Relaxed structures: Ca2Rh3As

In Ca2Rh3As, every As atom was replaced by P or Sb. Each began in the structure of Ca2Rh3As, and the atoms and the lattice relaxed within its symmetry.

Ca2Rh3As (R-3m), relaxed in LDA (VASP):
{"group": "R-3m", "cell": {"a": 5.438, "c": 11.748}, "sites": [["As", "3a", 0, 0, 0], ["Ca", "6c", 0, 0, 0.3735], ["Rh", "9d", 0, 0.5, 0.5]]}

Ca2Rh3As (R-3m), relaxed in r2SCAN-L (VASP):
{"group": "R-3m", "cell": {"a": 5.548, "c": 12.015}, "sites": [["As", "3a", 0, 0, 0], ["Ca", "6c", 0, 0, 0.3725], ["Rh", "9d", 0, 0.5, 0.5]]}

Ca2Rh3As (R-3m), relaxed in r2SCAN+D3(BJ) (our DFT code):
{"group": "R-3m", "cell": {"a": 5.489, "c": 11.858}, "sites": [["As", "3a", 0, 0, 0], ["Ca", "6c", 0, 0, 0.3729], ["Rh", "9d", 0, 0.5, 0.5]]}

Ca2Rh3As (R-3m), relaxed in BLYP (SIESTA):
{"group": "R-3m", "cell": {"a": 5.664, "c": 12.318}, "sites": [["As", "3a", 0, 0, 0], ["Ca", "6c", 0, 0, 0.3724], ["Rh", "9d", 0, 0.5, 0.5]]}

Ca2Rh3P (R-3m), relaxed in r2SCAN+D3(BJ) (our DFT code):
{"group": "R-3m", "cell": {"a": 5.455, "c": 11.459}, "sites": [["Ca", "6c", 0, 0, 0.3727], ["P", "3a", 0, 0, 0], ["Rh", "9d", 0, 0.5, 0.5]]}

Ca2Rh3P (R-3m), relaxed in BLYP (SIESTA):
{"group": "R-3m", "cell": {"a": 5.627, "c": 11.877}, "sites": [["Ca", "6c", 0, 0, 0.3719], ["P", "3a", 0, 0, 0], ["Rh", "9d", 0, 0.5, 0.5]]}

Ca2Rh3Sb (R-3m), relaxed in PBEsol (our DFT code):
{"group": "R-3m", "cell": {"a": 5.58, "c": 12.443}, "sites": [["Ca", "6c", 0, 0, 0.3744], ["Rh", "9d", 0, 0.5, 0.5], ["Sb", "3a", 0, 0, 0]]}

Ca2Rh3Sb (R-3m), relaxed in LDA (VASP):
{"group": "R-3m", "cell": {"a": 5.529, "c": 12.353}, "sites": [["Ca", "6c", 0, 0, 0.3747], ["Rh", "9d", 0, 0.5, 0.5], ["Sb", "3a", 0, 0, 0]]}

Ca2Rh3Sb (R-3m), relaxed in r2SCAN-L (VASP):
{"group": "R-3m", "cell": {"a": 5.646, "c": 12.576}, "sites": [["Ca", "6c", 0, 0, 0.3737], ["Rh", "9d", 0, 0.5, 0.5], ["Sb", "3a", 0, 0, 0]]}

Ca2Rh3Sb (R-3m), relaxed in r2SCAN+D3(BJ) (our DFT code):
{"group": "R-3m", "cell": {"a": 5.589, "c": 12.444}, "sites": [["Ca", "6c", 0, 0, 0.374], ["Rh", "9d", 0, 0.5, 0.5], ["Sb", "3a", 0, 0, 0]]}

Ca2Rh3Sb (R-3m), relaxed in HSE06 (our DFT code):
{"group": "R-3m", "cell": {"a": 5.652, "c": 12.343}, "sites": [["Ca", "6c", 0, 0, 0.3724], ["Rh", "9d", 0, 0.5, 0.5], ["Sb", "3a", 0, 0, 0]]}

Ca2Rh3Sb (R-3m), relaxed in BLYP (SIESTA):
{"group": "R-3m", "cell": {"a": 5.769, "c": 12.877}, "sites": [["Ca", "6c", 0, 0, 0.3736], ["Rh", "9d", 0, 0.5, 0.5], ["Sb", "3a", 0, 0, 0]]}

Ca2Rh3Sb (R-3m), held on the lattice of Ca2Rh3As, relaxed in r2SCAN (our DFT code):
{"group": "R-3m", "cell": {"a": 5.523, "c": 11.922}, "sites": [["Ca", "6c", 0, 0, 0.374], ["Rh", "9d", 0, 0.5, 0.5], ["Sb", "3a", 0, 0, 0]]}

Ca2Rh3Sb (R-3m), held on the lattice of Ca2Rh3As, relaxed in PBEsol (our DFT code):
{"group": "R-3m", "cell": {"a": 5.484, "c": 11.844}, "sites": [["Ca", "6c", 0, 0, 0.3747], ["Rh", "9d", 0, 0.5, 0.5], ["Sb", "3a", 0, 0, 0]]}

Ca2Rh3Sb (R-3m), held on the lattice of Ca2Rh3As, relaxed in r2SCAN+D3(BJ) (our DFT code):
{"group": "R-3m", "cell": {"a": 5.489, "c": 11.858}, "sites": [["Ca", "6c", 0, 0, 0.3744], ["Rh", "9d", 0, 0.5, 0.5], ["Sb", "3a", 0, 0, 0]]}

Ca2Rh3Sb (R-3m), held on the lattice of Ca2Rh3As, relaxed in HSE06 (our DFT code):
{"group": "R-3m", "cell": {"a": 5.541, "c": 11.79}, "sites": [["Ca", "6c", 0, 0, 0.3731], ["Rh", "9d", 0, 0.5, 0.5], ["Sb", "3a", 0, 0, 0]]}

Ca2Rh3Sb (R-3m), held on the lattice of Ca2Rh3As, relaxed in BLYP (SIESTA):
{"group": "R-3m", "cell": {"a": 5.664, "c": 12.317}, "sites": [["Ca", "6c", 0, 0, 0.3736], ["Rh", "9d", 0, 0.5, 0.5], ["Sb", "3a", 0, 0, 0]]}
